Computed properties of SrAg2GeS3Se (P1)

The starting structure is a calculated one from the Open Quantum Materials Database.

Method
The geometry is from PBEsol (our DFT code, 420 eV cutoff). Single-point runs followed with the hybrid HSE06 (VASP). Values from the machine-learned potential PET-OMat-S+D3(BJ) and r2SCAN (our DFT code) follow a separate relaxation.

Computing times, on virtual CPUs of a shared AMD EPYC server
Method | k-points | One run
PBEsol (our DFT code) | 5×5×5 | 88 s on 1 CPU
r2SCAN (our DFT code) | 5×5×5 | 60 s on 1 CPU
MS0 (VASP) | 5×5×5 | not given
HSE06 (VASP) | 3×3×3 | not given
HISS (our DFT code) | 3×3×3 | 1.9 min on 1 CPU
PET-OMat-S+D3(BJ) | n/a | under 1 s on 1 CPU
One run is the wall time to compute the 8-atom cell from scratch, at fixed geometry with those k-points, plus any analysis of its bands, orbitals and charges, which differs between methods. Semilocal runs correct the energies, forces and stresses of HISS (our DFT code) for a coarse k-mesh, and a single run's time leaves them out.

The formation energy's elemental references include the S8 molecule.

Structure
The crystal is triclinic (P1). Its primitive cell in extended XYZ format, in Å:
8
Lattice="6.1419 0.0338 0.0366 -1.3737 6.0164 -0.0487 -2.4278 -2.9395 4.8607" pbc="T T T"
S -1.03 -0.407 2.476
S 2.23 1.899 2.449
S 2.053 -1.227 4.321
Ge 2.889 -0.229 2.511
Se 0.76 4.705 0.501
Sr -0.893 2.725 2.368
Ag -0.001 -0.007 0.022
Ag 1.968 2.229 0.007

Sr has 6 S at 3.14 to 3.26 and 2 Se at 3.18 to 3.24 Å; Ge has 3 S at 2.23 and 1 Se at 2.36 Å.

Properties
Property | PBEsol | HSE06 | PET-OMat-S+D3(BJ) | r2SCAN
Band gap (eV) | 0.17 | 1.19 | n/a | 0.72
Formation energy (eV/atom) | −0.738 | n/a | −0.794 | −0.874
Volume per atom (Å³) | 22.46 | n/a | 22.60 | 23.40
Bulk modulus (GPa) | 48 | n/a | 48 | 45
Harmonic-mean electron mass (m_e) | n/a | n/a | n/a | 0.250
Harmonic-mean hole mass (m_e) | n/a | n/a | n/a | 0.42
Shear modulus (GPa) | 17 | n/a | 18 | 17

The hybrid HISS in our DFT code disagrees on the band gap, giving 1.73 eV.

Stability
At 0 K, PBEsol finds no imaginary vibration at the zone centre.